Relaxed structures: InGa4AlSb6

In InGa4AlSb6, every In atom was replaced by Sc, Au or Tl. Each began in the structure of InGa4AlSb6, and the atoms and the lattice relaxed within its symmetry.

InGa4AlSb6 (P3m1), relaxed in rev-vdW-DF2 (VASP):
{"group": "P3m1", "cell": {"a": 4.417, "c": 21.679}, "sites": [["Al", "1a", 0, 0, 0.9972], ["Ga", "1a", 0, 0, 0.5062], ["Ga", "1b", "1/3", "2/3", 0.1612], ["Ga", "1b", "1/3", "2/3", 0.6695], ["Ga", "1c", "2/3", "1/3", 0.8328], ["In", "1c", "2/3", "1/3", 0.3323], ["Sb", "1a", 0, 0, 0.3831], ["Sb", "1a", 0, 0, 0.8731], ["Sb", "1b", "1/3", "2/3", 0.0375], ["Sb", "1b", "1/3", "2/3", 0.5461], ["Sb", "1c", "2/3", "1/3", 0.2014], ["Sb", "1c", "2/3", "1/3", 0.7096]]}

InGa4AlSb6 (P3m1), relaxed in vdW-DF2 (VASP):
{"group": "P3m1", "cell": {"a": 4.584, "c": 22.453}, "sites": [["Al", "1a", 0, 0, 0.9971], ["Ga", "1a", 0, 0, 0.5062], ["Ga", "1b", "1/3", "2/3", 0.1603], ["Ga", "1b", "1/3", "2/3", 0.6703], ["Ga", "1c", "2/3", "1/3", 0.8337], ["In", "1c", "2/3", "1/3", 0.332], ["Sb", "1a", 0, 0, 0.3826], ["Sb", "1a", 0, 0, 0.8742], ["Sb", "1b", "1/3", "2/3", 0.0362], ["Sb", "1b", "1/3", "2/3", 0.5463], ["Sb", "1c", "2/3", "1/3", 0.2008], ["Sb", "1c", "2/3", "1/3", 0.7101]]}

InGa4AlSb6 (P3m1), relaxed in r2SCAN+D3(BJ)+SOC (our DFT code):
{"group": "P3m1", "cell": {"a": 4.367, "c": 21.445}, "sites": [["Al", "1a", 0, 0, 0.9971], ["Ga", "1a", 0, 0, 0.5063], ["Ga", "1b", "1/3", "2/3", 0.1612], ["Ga", "1b", "1/3", "2/3", 0.6695], ["Ga", "1c", "2/3", "1/3", 0.8327], ["In", "1c", "2/3", "1/3", 0.3323], ["Sb", "1a", 0, 0, 0.3834], ["Sb", "1a", 0, 0, 0.8729], ["Sb", "1b", "1/3", "2/3", 0.0376], ["Sb", "1b", "1/3", "2/3", 0.5461], ["Sb", "1c", "2/3", "1/3", 0.2013], ["Sb", "1c", "2/3", "1/3", 0.7095]]}

InGa4AlSb6 (P3m1), relaxed in HISS+SOC (our DFT code):
{"group": "P3m1", "cell": {"a": 4.363, "c": 21.415}, "sites": [["Al", "1a", 0, 0, 0.9973], ["Ga", "1a", 0, 0, 0.5059], ["Ga", "1b", "1/3", "2/3", 0.1616], ["Ga", "1b", "1/3", "2/3", 0.6692], ["Ga", "1c", "2/3", "1/3", 0.8326], ["In", "1c", "2/3", "1/3", 0.3327], ["Sb", "1a", 0, 0, 0.3829], ["Sb", "1a", 0, 0, 0.8729], ["Sb", "1b", "1/3", "2/3", 0.038], ["Sb", "1b", "1/3", "2/3", 0.5458], ["Sb", "1c", "2/3", "1/3", 0.2018], ["Sb", "1c", "2/3", "1/3", 0.7093]]}

ScGa4AlSb6 (P3m1), relaxed in r2SCAN (our DFT code):
{"group": "P3m1", "cell": {"a": 4.366, "c": 21.851}, "sites": [["Al", "1a", 0, 0, 0.9951], ["Ga", "1a", 0, 0, 0.5095], ["Ga", "1b", "1/3", "2/3", 0.157], ["Ga", "1b", "1/3", "2/3", 0.6708], ["Ga", "1c", "2/3", "1/3", 0.8322], ["Sb", "1a", 0, 0, 0.3879], ["Sb", "1a", 0, 0, 0.8723], ["Sb", "1b", "1/3", "2/3", 0.0351], ["Sb", "1b", "1/3", "2/3", 0.5489], ["Sb", "1c", "2/3", "1/3", 0.1987], ["Sb", "1c", "2/3", "1/3", 0.7105], ["Sc", "1c", "2/3", "1/3", 0.332]]}

ScGa4AlSb6 (P3m1), relaxed in PBEsol (our DFT code):
{"group": "P3m1", "cell": {"a": 4.342, "c": 21.773}, "sites": [["Al", "1a", 0, 0, 0.9951], ["Ga", "1a", 0, 0, 0.5093], ["Ga", "1b", "1/3", "2/3", 0.1573], ["Ga", "1b", "1/3", "2/3", 0.6706], ["Ga", "1c", "2/3", "1/3", 0.8322], ["Sb", "1a", 0, 0, 0.3878], ["Sb", "1a", 0, 0, 0.8723], ["Sb", "1b", "1/3", "2/3", 0.0354], ["Sb", "1b", "1/3", "2/3", 0.5488], ["Sb", "1c", "2/3", "1/3", 0.1991], ["Sb", "1c", "2/3", "1/3", 0.7105], ["Sc", "1c", "2/3", "1/3", 0.3317]]}

ScGa4AlSb6 (P3m1), relaxed in vdW-DF2 (VASP):
{"group": "P3m1", "cell": {"a": 4.554, "c": 22.58}, "sites": [["Al", "1a", 0, 0, 0.9969], ["Ga", "1a", 0, 0, 0.5062], ["Ga", "1b", "1/3", "2/3", 0.1591], ["Ga", "1b", "1/3", "2/3", 0.6699], ["Ga", "1c", "2/3", "1/3", 0.8335], ["Sb", "1a", 0, 0, 0.3827], ["Sb", "1a", 0, 0, 0.8743], ["Sb", "1b", "1/3", "2/3", 0.0358], ["Sb", "1b", "1/3", "2/3", 0.5468], ["Sb", "1c", "2/3", "1/3", 0.2015], ["Sb", "1c", "2/3", "1/3", 0.7106], ["Sc", "1c", "2/3", "1/3", 0.3328]]}

ScGa4AlSb6 (P3m1), relaxed in r2SCAN+D3(BJ)+SOC (our DFT code):
{"group": "P3m1", "cell": {"a": 4.342, "c": 21.745}, "sites": [["Al", "1a", 0, 0, 0.995], ["Ga", "1a", 0, 0, 0.5096], ["Ga", "1b", "1/3", "2/3", 0.157], ["Ga", "1b", "1/3", "2/3", 0.6708], ["Ga", "1c", "2/3", "1/3", 0.8322], ["Sb", "1a", 0, 0, 0.388], ["Sb", "1a", 0, 0, 0.8723], ["Sb", "1b", "1/3", "2/3", 0.0351], ["Sb", "1b", "1/3", "2/3", 0.549], ["Sb", "1c", "2/3", "1/3", 0.1987], ["Sb", "1c", "2/3", "1/3", 0.7106], ["Sc", "1c", "2/3", "1/3", 0.3318]]}

ScGa4AlSb6 (P3m1), relaxed in HISS+SOC (our DFT code):
{"group": "P3m1", "cell": {"a": 4.346, "c": 21.734}, "sites": [["Al", "1a", 0, 0, 0.9949], ["Ga", "1a", 0, 0, 0.51], ["Ga", "1b", "1/3", "2/3", 0.1567], ["Ga", "1b", "1/3", "2/3", 0.6709], ["Ga", "1c", "2/3", "1/3", 0.8322], ["Sb", "1a", 0, 0, 0.3884], ["Sb", "1a", 0, 0, 0.8721], ["Sb", "1b", "1/3", "2/3", 0.035], ["Sb", "1b", "1/3", "2/3", 0.5492], ["Sb", "1c", "2/3", "1/3", 0.198], ["Sb", "1c", "2/3", "1/3", 0.7106], ["Sc", "1c", "2/3", "1/3", 0.332]]}

AuGa4AlSb6 (P3m1), relaxed in PBEsol (our DFT code):
{"group": "P3m1", "cell": {"a": 4.312, "c": 21.324}, "sites": [["Al", "1a", 0, 0, 0.9993], ["Au", "1c", "2/3", "1/3", 0.3331], ["Ga", "1a", 0, 0, 0.5013], ["Ga", "1b", "1/3", "2/3", 0.1661], ["Ga", "1b", "1/3", "2/3", 0.6668], ["Ga", "1c", "2/3", "1/3", 0.8323], ["Sb", "1a", 0, 0, 0.3771], ["Sb", "1a", 0, 0, 0.874], ["Sb", "1b", "1/3", "2/3", 0.0413], ["Sb", "1b", "1/3", "2/3", 0.5424], ["Sb", "1c", "2/3", "1/3", 0.2081], ["Sb", "1c", "2/3", "1/3", 0.7082]]}

AuGa4AlSb6 (P3m1), relaxed in vdW-DF2 (VASP):
{"group": "P3m1", "cell": {"a": 4.515, "c": 22.41}, "sites": [["Al", "1a", 0, 0, 0.999], ["Au", "1c", "2/3", "1/3", 0.3318], ["Ga", "1a", 0, 0, 0.5017], ["Ga", "1b", "1/3", "2/3", 0.1642], ["Ga", "1b", "1/3", "2/3", 0.668], ["Ga", "1c", "2/3", "1/3", 0.8336], ["Sb", "1a", 0, 0, 0.3776], ["Sb", "1a", 0, 0, 0.8754], ["Sb", "1b", "1/3", "2/3", 0.0389], ["Sb", "1b", "1/3", "2/3", 0.5437], ["Sb", "1c", "2/3", "1/3", 0.2063], ["Sb", "1c", "2/3", "1/3", 0.7098]]}

AuGa4AlSb6 (P3m1), relaxed in r2SCAN+D3(BJ)+SOC (our DFT code):
{"group": "P3m1", "cell": {"a": 4.299, "c": 21.324}, "sites": [["Al", "1a", 0, 0, 0.9993], ["Au", "1c", "2/3", "1/3", 0.3326], ["Ga", "1a", 0, 0, 0.5014], ["Ga", "1b", "1/3", "2/3", 0.1659], ["Ga", "1b", "1/3", "2/3", 0.6669], ["Ga", "1c", "2/3", "1/3", 0.8323], ["Sb", "1a", 0, 0, 0.3776], ["Sb", "1a", 0, 0, 0.8741], ["Sb", "1b", "1/3", "2/3", 0.0411], ["Sb", "1b", "1/3", "2/3", 0.5428], ["Sb", "1c", "2/3", "1/3", 0.2076], ["Sb", "1c", "2/3", "1/3", 0.7084]]}

AuGa4AlSb6 (P3m1), relaxed in HISS+SOC (our DFT code):
{"group": "P3m1", "cell": {"a": 4.292, "c": 21.391}, "sites": [["Al", "1a", 0, 0, 0.9988], ["Au", "1c", "2/3", "1/3", 0.3314], ["Ga", "1a", 0, 0, 0.5024], ["Ga", "1b", "1/3", "2/3", 0.165], ["Ga", "1b", "1/3", "2/3", 0.6674], ["Ga", "1c", "2/3", "1/3", 0.8323], ["Sb", "1a", 0, 0, 0.379], ["Sb", "1a", 0, 0, 0.8739], ["Sb", "1b", "1/3", "2/3", 0.0405], ["Sb", "1b", "1/3", "2/3", 0.5437], ["Sb", "1c", "2/3", "1/3", 0.2067], ["Sb", "1c", "2/3", "1/3", 0.7088]]}

TlGa4AlSb6 (P3m1), relaxed in PBEsol (our DFT code):
{"group": "P3m1", "cell": {"a": 4.386, "c": 21.558}, "sites": [["Al", "1a", 0, 0, 0.9961], ["Ga", "1a", 0, 0, 0.5083], ["Ga", "1b", "1/3", "2/3", 0.1597], ["Ga", "1b", "1/3", "2/3", 0.6708], ["Ga", "1c", "2/3", "1/3", 0.8327], ["Sb", "1a", 0, 0, 0.3859], ["Sb", "1a", 0, 0, 0.8723], ["Sb", "1b", "1/3", "2/3", 0.0364], ["Sb", "1b", "1/3", "2/3", 0.5476], ["Sb", "1c", "2/3", "1/3", 0.1991], ["Sb", "1c", "2/3", "1/3", 0.7099], ["Tl", "1c", "2/3", "1/3", 0.3311]]}

TlGa4AlSb6 (P3m1), relaxed in rev-vdW-DF2 (VASP):
{"group": "P3m1", "cell": {"a": 4.432, "c": 21.759}, "sites": [["Al", "1a", 0, 0, 0.9961], ["Ga", "1a", 0, 0, 0.5086], ["Ga", "1b", "1/3", "2/3", 0.1594], ["Ga", "1b", "1/3", "2/3", 0.6711], ["Ga", "1c", "2/3", "1/3", 0.8329], ["Sb", "1a", 0, 0, 0.386], ["Sb", "1a", 0, 0, 0.8725], ["Sb", "1b", "1/3", "2/3", 0.036], ["Sb", "1b", "1/3", "2/3", 0.5478], ["Sb", "1c", "2/3", "1/3", 0.1987], ["Sb", "1c", "2/3", "1/3", 0.71], ["Tl", "1c", "2/3", "1/3", 0.331]]}

TlGa4AlSb6 (P3m1), relaxed in vdW-DF2 (VASP):
{"group": "P3m1", "cell": {"a": 4.598, "c": 22.659}, "sites": [["Al", "1a", 0, 0, 0.9955], ["Ga", "1a", 0, 0, 0.5095], ["Ga", "1b", "1/3", "2/3", 0.1573], ["Ga", "1b", "1/3", "2/3", 0.6722], ["Ga", "1c", "2/3", "1/3", 0.8339], ["Sb", "1a", 0, 0, 0.387], ["Sb", "1a", 0, 0, 0.8737], ["Sb", "1b", "1/3", "2/3", 0.034], ["Sb", "1b", "1/3", "2/3", 0.5491], ["Sb", "1c", "2/3", "1/3", 0.1968], ["Sb", "1c", "2/3", "1/3", 0.7113], ["Tl", "1c", "2/3", "1/3", 0.3298]]}

TlGa4AlSb6 (P3m1), relaxed in r2SCAN+D3(BJ)+SOC (our DFT code):
{"group": "P3m1", "cell": {"a": 4.376, "c": 21.523}, "sites": [["Al", "1a", 0, 0, 0.9964], ["Ga", "1a", 0, 0, 0.5078], ["Ga", "1b", "1/3", "2/3", 0.16], ["Ga", "1b", "1/3", "2/3", 0.6704], ["Ga", "1c", "2/3", "1/3", 0.8327], ["Sb", "1a", 0, 0, 0.3854], ["Sb", "1a", 0, 0, 0.8726], ["Sb", "1b", "1/3", "2/3", 0.0366], ["Sb", "1b", "1/3", "2/3", 0.5474], ["Sb", "1c", "2/3", "1/3", 0.1995], ["Sb", "1c", "2/3", "1/3", 0.7099], ["Tl", "1c", "2/3", "1/3", 0.3313]]}

TlGa4AlSb6 (P3m1), relaxed in HISS+SOC (our DFT code):
{"group": "P3m1", "cell": {"a": 4.371, "c": 21.461}, "sites": [["Al", "1a", 0, 0, 0.9969], ["Ga", "1a", 0, 0, 0.5068], ["Ga", "1b", "1/3", "2/3", 0.1609], ["Ga", "1b", "1/3", "2/3", 0.6697], ["Ga", "1c", "2/3", "1/3", 0.8327], ["Sb", "1a", 0, 0, 0.3841], ["Sb", "1a", 0, 0, 0.8728], ["Sb", "1b", "1/3", "2/3", 0.0374], ["Sb", "1b", "1/3", "2/3", 0.5465], ["Sb", "1c", "2/3", "1/3", 0.2007], ["Sb", "1c", "2/3", "1/3", 0.7096], ["Tl", "1c", "2/3", "1/3", 0.332]]}

TlGa4AlSb6 (P3m1), relaxed in LDA (CP2K):
{"group": "P3m1", "cell": {"a": 4.35, "c": 21.357}, "sites": [["Al", "1a", 0, 0, 0.9961], ["Ga", "1a", 0, 0, 0.5085], ["Ga", "1b", "1/3", "2/3", 0.1597], ["Ga", "1b", "1/3", "2/3", 0.6709], ["Ga", "1c", "2/3", "1/3", 0.8327], ["Sb", "1a", 0, 0, 0.3859], ["Sb", "1a", 0, 0, 0.8723], ["Sb", "1b", "1/3", "2/3", 0.0362], ["Sb", "1b", "1/3", "2/3", 0.5477], ["Sb", "1c", "2/3", "1/3", 0.199], ["Sb", "1c", "2/3", "1/3", 0.7099], ["Tl", "1c", "2/3", "1/3", 0.3311]]}
